Relaxed structures: Mg2Zn6S7Se

One point defect at a time was put into Mg2Zn6S7Se: Mg vacancy (site 1 of 2); Mg vacancy (site 2 of 2); S vacancy (site 4 of 7). The perfect cell has 32 atoms. Its lattice was held, and the atoms relaxed.

Mg2Zn6S7Se (Cm), relaxed in r2SCAN:
{"group": "Cm", "cell": {"a": 26.257, "b": 3.879, "c": 6.728, "beta": 104.78}, "sites": [["Mg", "2a", 0.1246, 0, 0.4566], ["Mg", "2a", 0.4984, 0, 0.5028], ["S", "2a", 0.0291, 0, 0.3543], ["S", "2a", 0.0334, 0.5, 0.8755], ["S", "2a", 0.1569, 0.5, 0.6649], ["S", "2a", 0.1576, 0, 0.1503], ["S", "2a", 0.2798, 0.5, 0.447], ["S", "2a", 0.4024, 0, 0.4062], ["S", "2a", 0.408, 0.5, 0.9033], ["Se", "2a", 0.2828, 0, 0.9483], ["Zn", "2a", 0.0006, 0, 0.9972], ["Zn", "2a", 0.1265, 0.5, 0.9619], ["Zn", "2a", 0.2485, 0.5, 0.7416], ["Zn", "2a", 0.2497, 0, 0.2557], ["Zn", "2a", 0.3725, 0.5, 0.541], ["Zn", "2a", 0.3791, 0, 0.0436]]}

Mg2Zn6S7Se (Cm), relaxed in PBEsol:
{"group": "Cm", "cell": {"a": 26.123, "b": 3.858, "c": 6.695, "beta": 104.77}, "sites": [["Mg", "2a", 0.0018, 0.5, 0.4966], ["Mg", "2a", 0.3754, 0.5, 0.5437], ["S", "2a", 0.092, 0, 0.0974], ["S", "2a", 0.0981, 0.5, 0.5944], ["S", "2a", 0.2203, 0, 0.5529], ["S", "2a", 0.3421, 0.5, 0.8505], ["S", "2a", 0.3428, 0, 0.3333], ["S", "2a", 0.4663, 0, 0.123], ["S", "2a", 0.4712, 0.5, 0.6474], ["Se", "2a", 0.217, 0.5, 0.0514], ["Zn", "2a", 0.1207, 0.5, 0.9566], ["Zn", "2a", 0.1277, 0, 0.4591], ["Zn", "2a", 0.2501, 0.5, 0.744], ["Zn", "2a", 0.2515, 0, 0.2583], ["Zn", "2a", 0.3734, 0, 0.0374], ["Zn", "2a", 0.4995, 0.5, 0.0038]]}

A neutral Mg vacancy (site 1 of 2) in Mg2Zn6S7Se (Cm), 32-atom cell, spin-polarized, relaxed in r2SCAN:
31
Lattice="0 7.7589 0 1.7265 3.8795 -6.5027 -11.4095 -1.9397 -6.495" pbc="T T T"
Zn -9.682 1.94 -12.964
S -9.162 3.876 -11.75
S -9.16 7.762 -11.75
Zn -6.906 3.848 -11.123
Zn -6.902 7.789 -11.121
Mg -10.532 0.055 -9.727
Mg -10.534 3.824 -9.729
Se -3.331 5.822 -8.994
Se -3.315 9.698 -8.993
S -6.685 3.906 -8.819
S -6.685 7.735 -8.816
S -9.98 1.94 -8.359
S -10.175 5.818 -8.425
Zn -4.516 3.865 -8.103
Zn -4.517 7.775 -8.097
Mg -7.837 5.819 -7.846
S -0.557 3.88 -7.077
S -0.514 7.757 -7.08
Zn -11.323 1.939 -6.515
S -4.261 3.875 -5.778
S -4.237 7.764 -5.773
S -7.551 5.82 -5.437
S -7.589 1.937 -5.345
Zn -1.973 3.877 -5.173
Zn -1.932 7.761 -5.167
Zn -5.307 1.936 -4.945
Zn -5.273 5.823 -4.924
S -1.504 1.949 -3.902
S -1.504 5.81 -3.906
Zn -2.677 1.944 -1.861
Zn -2.667 5.815 -1.859

A neutral Mg vacancy (site 1 of 2) in Mg2Zn6S7Se (Cm), 32-atom cell, spin-polarized, relaxed in PBEsol (doubtful):
31
Lattice="0 7.7151 0 1.719 3.8575 -6.471 -11.3518 -1.9288 -6.4611" pbc="T T T"
Zn -9.599 1.93 -12.88
S -9.091 3.86 -11.682
S -9.095 7.712 -11.682
Zn -6.823 3.865 -11.042
Zn -6.823 7.71 -11.042
Mg -10.475 0.062 -9.664
Mg -10.471 3.792 -9.666
Se -3.334 5.788 -8.963
Se -3.288 9.644 -8.953
S -6.686 3.769 -8.744
S -6.685 7.806 -8.743
S -10.104 5.785 -8.365
S -9.919 1.927 -8.286
Zn -4.535 3.839 -8.079
Zn -4.534 7.734 -8.075
Mg -7.734 5.787 -7.844
S -0.54 3.86 -7.033
S -0.521 7.711 -7.038
Zn -11.27 1.926 -6.474
S -4.237 3.852 -5.759
S -4.219 7.722 -5.755
S -7.554 1.929 -5.418
S -7.513 5.788 -5.408
Zn -1.964 3.854 -5.148
Zn -1.932 7.718 -5.14
Zn -5.321 1.926 -4.949
Zn -5.257 5.79 -4.914
S -1.515 1.937 -3.879
S -1.506 5.778 -3.887
Zn -2.673 1.929 -1.845
Zn -2.643 5.784 -1.841

A neutral Mg vacancy (site 2 of 2) in Mg2Zn6S7Se (Cm), 32-atom cell, spin-polarized, relaxed in r2SCAN:
31
Lattice="0 7.7589 0 1.7265 3.8795 -6.5027 -11.4095 -1.9397 -6.495" pbc="T T T"
Zn -9.685 5.779 -12.983
S -9.07 7.761 -11.894
S -9.146 3.881 -11.715
Zn -6.851 7.76 -11.151
Zn -6.862 3.878 -11.104
Se -3.3 5.814 -8.994
Se -3.317 9.704 -8.985
S -6.689 3.881 -8.774
S -6.671 7.753 -8.819
S -10.178 1.895 -8.419
S -10.183 5.857 -8.413
Zn -4.471 3.881 -8.074
Zn -4.463 7.757 -8.091
Mg -7.819 1.917 -7.881
Mg -7.825 5.838 -7.875
S -0.561 3.885 -7.043
S -0.557 7.756 -7.046
Zn 1.718 3.923 -6.483
S -4.24 3.875 -5.755
S -4.233 7.764 -5.769
S -7.544 1.925 -5.449
S -7.534 5.833 -5.446
Zn -1.948 3.842 -5.113
Zn -1.942 7.798 -5.117
Zn -5.273 1.934 -4.923
Zn -5.257 5.826 -4.915
S -1.478 1.94 -3.862
S -1.553 5.821 -3.892
Mg 0.795 5.818 -3.262
Zn -2.628 1.94 -1.855
Zn -2.673 5.822 -1.825

A neutral Mg vacancy (site 2 of 2) in Mg2Zn6S7Se (Cm), 32-atom cell, spin-polarized, relaxed in PBEsol:
31
Lattice="0 7.7151 0 1.719 3.8575 -6.471 -11.3518 -1.9288 -6.4611" pbc="T T T"
S -9.047 7.716 -11.788
S -9.096 3.858 -11.663
Zn -6.84 7.717 -11.095
Zn -6.837 3.856 -11.05
Se -3.273 5.78 -8.946
Se -3.291 9.652 -8.938
S -6.623 7.71 -8.775
S -6.66 3.862 -8.731
S -10.152 1.814 -8.413
S -10.159 5.9 -8.412
Zn -4.46 3.861 -8.034
Zn -4.441 7.713 -8.048
Mg -7.812 1.902 -7.843
Mg -7.822 5.812 -7.839
S -0.546 3.863 -7.004
S -0.543 7.71 -7.008
Zn -11.321 1.909 -6.452
Zn -11.325 -1.908 -6.45
S -4.215 3.853 -5.725
S -4.207 7.72 -5.737
S -7.508 1.917 -5.411
S -7.5 5.798 -5.409
Zn -1.927 3.812 -5.084
Zn -1.922 7.759 -5.087
Zn -5.249 1.924 -4.902
Zn -5.236 5.792 -4.896
S -1.548 5.786 -3.874
S -1.451 1.928 -3.842
Mg 0.81 5.785 -3.215
Zn -2.595 1.927 -1.848
Zn -2.643 5.788 -1.81

A neutral S vacancy (site 4 of 7) in Mg2Zn6S7Se (Cm), 32-atom cell, relaxed in r2SCAN:
31
Lattice="0 7.7589 0 1.7265 3.8795 -6.5027 -11.4095 -1.9397 -6.495" pbc="T T T"
Zn -9.346 5.423 -12.585
S -9.122 7.713 -11.665
Zn -7.316 4.151 -11.235
Zn -6.816 7.889 -11.104
Mg -10.381 3.891 -9.919
Se -3.307 5.838 -8.985
Se -3.286 9.704 -8.994
S -6.741 3.963 -8.88
S -6.67 7.817 -8.769
S -10.124 5.826 -8.445
S -10.14 1.991 -8.35
Zn -4.497 3.895 -8.145
Zn -4.451 7.779 -8.081
Mg -7.763 2.02 -7.864
Mg -7.754 5.875 -7.806
S -0.574 3.821 -7.086
S -0.383 7.672 -6.983
S -4.306 3.932 -5.794
S -4.234 7.783 -5.757
S -7.572 2.044 -5.438
S -7.678 6.022 -5.394
Zn -2.023 3.863 -5.162
Zn -1.937 7.713 -5.188
Zn -5.284 1.965 -4.916
Zn -5.358 5.888 -4.92
S -1.54 1.923 -3.912
S -1.417 5.775 -3.909
Mg 0.794 2.016 -3.234
Zn -2.628 5.681 -1.853
Zn -2.666 1.951 -1.837
Zn -0.103 7.234 -0.243

A neutral S vacancy (site 4 of 7) in Mg2Zn6S7Se (Cm), 32-atom cell, relaxed in PBEsol:
31
Lattice="0 7.7151 0 1.719 3.8575 -6.471 -11.3518 -1.9288 -6.4611" pbc="T T T"
Zn -9.314 5.41 -12.538
S -9.07 7.662 -11.606
Zn -7.276 4.126 -11.179
Zn -6.782 7.846 -11.049
Mg -10.29 3.875 -9.919
Se -3.285 5.804 -8.938
Se -3.256 9.647 -8.947
S -6.699 3.937 -8.846
S -6.628 7.772 -8.73
S -10.077 5.789 -8.401
S -10.108 1.994 -8.295
Zn -4.473 3.868 -8.104
Zn -4.426 7.736 -8.039
Mg -7.732 2.007 -7.821
Mg -7.713 5.837 -7.76
S -0.577 3.799 -7.047
S -0.372 7.626 -6.941
S -4.292 3.91 -5.765
S -4.213 7.737 -5.727
S -7.536 2.03 -5.397
S -7.642 5.996 -5.349
Zn -1.928 7.662 -5.16
Zn -2.019 3.844 -5.136
Zn -5.256 1.951 -4.89
Zn -5.332 5.855 -4.893
S -1.549 1.909 -3.898
S -1.406 5.74 -3.891
Mg 0.782 2.01 -3.215
Zn -2.648 1.937 -1.824
Zn -2.597 5.649 -1.842
Zn -0.104 7.199 -0.236
